Relaxed structures: Ba2PtCuSb2

In Ba2PtCuSb2, one Sb atom in 8 (next to 3 Pt) was replaced by Ge or Sn. All runs used one cell of 24 atoms, in which the atoms and the lattice relaxed.

Ba2PtCuSb2 (P-6m2), relaxed in PBEsol:
{"group": "P-6m2", "cell": {"a": 4.523, "c": 9.675}, "sites": [["Ba", "2i", "2/3", "1/3", 0.246], ["Cu", "1d", "1/3", "2/3", 0.5], ["Pt", "1a", 0, 0, 0], ["Sb", "1b", 0, 0, 0.5], ["Sb", "1c", "1/3", "2/3", 0]]}

Ba2PtCuSb2 (P-6m2), relaxed in r2SCAN+rVV10+SOC:
{"group": "P-6m2", "cell": {"a": 4.542, "c": 9.77}, "sites": [["Ba", "2i", "2/3", "1/3", 0.2467], ["Cu", "1d", "1/3", "2/3", 0.5], ["Pt", "1a", 0, 0, 0], ["Sb", "1b", 0, 0, 0.5], ["Sb", "1c", "1/3", "2/3", 0]]}

Ba2PtCuSb2 (P-6m2), relaxed in HISS:
{"group": "P-6m2", "cell": {"a": 4.564, "c": 9.825}, "sites": [["Ba", "2i", "2/3", "1/3", 0.2457], ["Cu", "1d", "1/3", "2/3", 0.5], ["Pt", "1a", 0, 0, 0], ["Sb", "1b", 0, 0, 0.5], ["Sb", "1c", "1/3", "2/3", 0]]}

Ge substituting for Sb (next to 3 Pt) in Ba2PtCuSb2 (P-6m2), 1 in 8, relaxed in r2SCAN:
{"group": "P-6m2", "cell": {"a": 9.075, "c": 9.812}, "sites": [["Ba", "2i", "2/3", "1/3", 0.2504], ["Ba", "6n", 0.1663, 0.3326, 0.2433], ["Cu", "1b", 0, 0, 0.5], ["Cu", "3k", 0.0004, 0.5002, 0.5], ["Ge", "1a", 0, 0, 0], ["Pt", "1c", "1/3", "2/3", 0], ["Pt", "3j", 0.3115, 0.1558, 0], ["Sb", "1d", "1/3", "2/3", 0.5], ["Sb", "3j", 0.5022, 0.0043, 0], ["Sb", "3k", 0.3324, 0.1662, 0.5]]}

Ge substituting for Sb (next to 3 Pt) in Ba2PtCuSb2 (P-6m2), 1 in 8, relaxed in PBEsol:
{"group": "P-6m2", "cell": {"a": 8.985, "c": 9.643}, "sites": [["Ba", "2i", "2/3", "1/3", 0.2503], ["Ba", "6n", 0.1662, 0.3324, 0.2428], ["Cu", "1b", 0, 0, 0.5], ["Cu", "3k", 0.0004, 0.5002, 0.5], ["Ge", "1a", 0, 0, 0], ["Pt", "1c", "1/3", "2/3", 0], ["Pt", "3j", 0.3132, 0.1566, 0], ["Sb", "1d", "1/3", "2/3", 0.5], ["Sb", "3j", 0.5023, 0.0046, 0], ["Sb", "3k", 0.3324, 0.1662, 0.5]]}

Ge substituting for Sb (next to 3 Pt) in Ba2PtCuSb2 (P-6m2), 1 in 8, relaxed in r2SCAN+rVV10+SOC:
{"group": "P-6m2", "cell": {"a": 9.027, "c": 9.729}, "sites": [["Ba", "2i", "2/3", "1/3", 0.2509], ["Ba", "6n", 0.1662, 0.3324, 0.2439], ["Cu", "1b", 0, 0, 0.5], ["Cu", "3k", 0.0005, 0.5003, 0.5], ["Ge", "1a", 0, 0, 0], ["Pt", "1c", "1/3", "2/3", 0], ["Pt", "3j", 0.3123, 0.1562, 0], ["Sb", "1d", "1/3", "2/3", 0.5], ["Sb", "3j", 0.5022, 0.0043, 0], ["Sb", "3k", 0.3324, 0.1662, 0.5]]}

Ge substituting for Sb (next to 3 Pt) in Ba2PtCuSb2 (P-6m2), 1 in 8, relaxed in HSE06:
{"group": "P-6m2", "cell": {"a": 9.103, "c": 9.739}, "sites": [["Ba", "2i", "2/3", "1/3", 0.254], ["Ba", "6n", 0.1673, 0.3346, 0.2461], ["Cu", "1b", 0, 0, 0.5], ["Cu", "3k", 0.0004, 0.5002, 0.5], ["Ge", "1a", 0, 0, 0], ["Pt", "1c", "1/3", "2/3", 0], ["Pt", "3j", 0.3102, 0.1551, 0], ["Sb", "1d", "1/3", "2/3", 0.5], ["Sb", "3j", 0.5022, 0.0045, 0], ["Sb", "3k", 0.332, 0.166, 0.5]]}

Ge substituting for Sb (next to 3 Pt) in Ba2PtCuSb2 (P-6m2), 1 in 8, relaxed in HISS:
{"group": "P-6m2", "cell": {"a": 9.091, "c": 9.718}, "sites": [["Ba", "2i", "2/3", "1/3", 0.255], ["Ba", "6n", 0.1676, 0.3352, 0.2471], ["Cu", "1b", 0, 0, 0.5], ["Cu", "3k", 0.0003, 0.5002, 0.5], ["Ge", "1a", 0, 0, 0], ["Pt", "1c", "1/3", "2/3", 0], ["Pt", "3j", 0.3093, 0.1546, 0], ["Sb", "1d", "1/3", "2/3", 0.5], ["Sb", "3j", 0.5022, 0.0045, 0], ["Sb", "3k", 0.3318, 0.1659, 0.5]]}

Sn substituting for Sb (next to 3 Pt) in Ba2PtCuSb2 (P-6m2), 1 in 8, relaxed in r2SCAN:
{"group": "P-6m2", "cell": {"a": 9.148, "c": 9.823}, "sites": [["Ba", "2i", "2/3", "1/3", 0.2482], ["Ba", "6n", 0.1682, 0.3364, 0.2461], ["Cu", "1b", 0, 0, 0.5], ["Cu", "3k", 0.5003, 0.0005, 0.5], ["Pt", "1c", "1/3", "2/3", 0], ["Pt", "3j", 0.3307, 0.1654, 0], ["Sb", "1d", "1/3", "2/3", 0.5], ["Sb", "3j", 0.5, 0.0001, 0], ["Sb", "3k", 0.3327, 0.1664, 0.5], ["Sn", "1a", 0, 0, 0]]}

Sn substituting for Sb (next to 3 Pt) in Ba2PtCuSb2 (P-6m2), 1 in 8, relaxed in PBEsol:
{"group": "P-6m2", "cell": {"a": 9.062, "c": 9.644}, "sites": [["Ba", "2i", "2/3", "1/3", 0.2482], ["Ba", "6n", 0.1681, 0.3362, 0.2463], ["Cu", "1b", 0, 0, 0.5], ["Cu", "3k", 0.5003, 0.0005, 0.5], ["Pt", "1c", "1/3", "2/3", 0], ["Pt", "3j", 0.3317, 0.1658, 0], ["Sb", "1d", "1/3", "2/3", 0.5], ["Sb", "3j", 0, 0.5, 0], ["Sb", "3k", 0.3327, 0.1664, 0.5], ["Sn", "1a", 0, 0, 0]]}

Sn substituting for Sb (next to 3 Pt) in Ba2PtCuSb2 (P-6m2), 1 in 8, relaxed in r2SCAN+rVV10+SOC:
{"group": "P-6m2", "cell": {"a": 9.1, "c": 9.74}, "sites": [["Ba", "2i", "2/3", "1/3", 0.2491], ["Ba", "6n", 0.1681, 0.3361, 0.247], ["Cu", "1b", 0, 0, 0.5], ["Cu", "3k", 0.5002, 0.0004, 0.5], ["Pt", "1c", "1/3", "2/3", 0], ["Pt", "3j", 0.331, 0.1655, 0], ["Sb", "1d", "1/3", "2/3", 0.5], ["Sb", "3j", 0.5, 0, 0], ["Sb", "3k", 0.3327, 0.1664, 0.5], ["Sn", "1a", 0, 0, 0]]}

Sn substituting for Sb (next to 3 Pt) in Ba2PtCuSb2 (P-6m2), 1 in 8, relaxed in HSE06:
{"group": "P-6m2", "cell": {"a": 9.177, "c": 9.748}, "sites": [["Ba", "2i", "2/3", "1/3", 0.2514], ["Ba", "6n", 0.1692, 0.3384, 0.2484], ["Cu", "1b", 0, 0, 0.5], ["Cu", "3k", 0.5004, 0.0008, 0.5], ["Pt", "1c", "1/3", "2/3", 0], ["Pt", "3j", 0.3295, 0.1648, 0], ["Sb", "1d", "1/3", "2/3", 0.5], ["Sb", "3j", 0.5002, 0.0005, 0], ["Sb", "3k", 0.3321, 0.1661, 0.5], ["Sn", "1a", 0, 0, 0]]}

Sn substituting for Sb (next to 3 Pt) in Ba2PtCuSb2 (P-6m2), 1 in 8, relaxed in HISS:
{"group": "P-6m2", "cell": {"a": 9.162, "c": 9.734}, "sites": [["Ba", "2i", "2/3", "1/3", 0.2524], ["Ba", "6n", 0.1694, 0.3389, 0.249], ["Cu", "1b", 0, 0, 0.5], ["Cu", "3k", 0.5004, 0.0009, 0.5], ["Pt", "1c", "1/3", "2/3", 0], ["Pt", "3j", 0.3286, 0.1643, 0], ["Sb", "1d", "1/3", "2/3", 0.5], ["Sb", "3j", 0.5004, 0.0007, 0], ["Sb", "3k", 0.3319, 0.166, 0.5], ["Sn", "1a", 0, 0, 0]]}
